Relaxed structures: S

Hydrostatic pressure was applied to S. The atoms and the lattice relaxed at each pressure.

S (P3221), at 0.5 GPa, relaxed in HSE06+D3 (VASP):
{"group": "P3_221", "cell": {"a": 7.773, "c": 4.316}, "sites": [["S", "3a", 0, 0.1078, "1/3"], ["S", "6c", 0.2336, 0.6803, 0.0875]]}

S (P3221), at 0.5 GPa, relaxed in rev-vdW-DF2 (VASP):
{"group": "P3_221", "cell": {"a": 7.329, "c": 4.377}, "sites": [["S", "3a", 0, 0.118, "1/3"], ["S", "6c", 0.23, 0.6894, 0.0979]]}

S (P3221), at 0.5 GPa, relaxed in r2SCAN+D3(BJ) (VASP):
{"group": "P3_221", "cell": {"a": 7.414, "c": 4.347}, "sites": [["S", "3a", 0, 0.1144, "1/3"], ["S", "6c", 0.2345, 0.6912, 0.099]]}

S (P3221), at 1 GPa, relaxed in HSE06+D3 (VASP):
{"group": "P3_221", "cell": {"a": 7.601, "c": 4.307}, "sites": [["S", "3a", 0, 0.1104, "1/3"], ["S", "6c", 0.2323, 0.6823, 0.09]]}

S (P3221), at 1 GPa, relaxed in rev-vdW-DF2 (VASP):
{"group": "P3_221", "cell": {"a": 7.235, "c": 4.367}, "sites": [["S", "3a", 0, 0.1198, "1/3"], ["S", "6c", 0.2303, 0.6923, 0.1011]]}

S (P3221), at 1 GPa, relaxed in r2SCAN+D3(BJ) (VASP):
{"group": "P3_221", "cell": {"a": 7.316, "c": 4.339}, "sites": [["S", "3a", 0, 0.1161, "1/3"], ["S", "6c", 0.2351, 0.6944, 0.1025]]}

S (P3221), at 1.5 GPa, relaxed in HSE06+D3 (VASP):
{"group": "P3_221", "cell": {"a": 7.468, "c": 4.299}, "sites": [["S", "3a", 0, 0.1126, "1/3"], ["S", "6c", 0.2342, 0.6883, 0.0976]]}

S (P3221), at 1.5 GPa, relaxed in rev-vdW-DF2 (VASP):
{"group": "P3_221", "cell": {"a": 7.155, "c": 4.359}, "sites": [["S", "3a", 0, 0.1214, "1/3"], ["S", "6c", 0.232, 0.6968, 0.1054]]}

S (P3221), at 1.5 GPa, relaxed in r2SCAN+D3(BJ) (VASP):
{"group": "P3_221", "cell": {"a": 7.236, "c": 4.331}, "sites": [["S", "3a", 0, 0.1176, "1/3"], ["S", "6c", 0.2365, 0.6981, 0.1062]]}
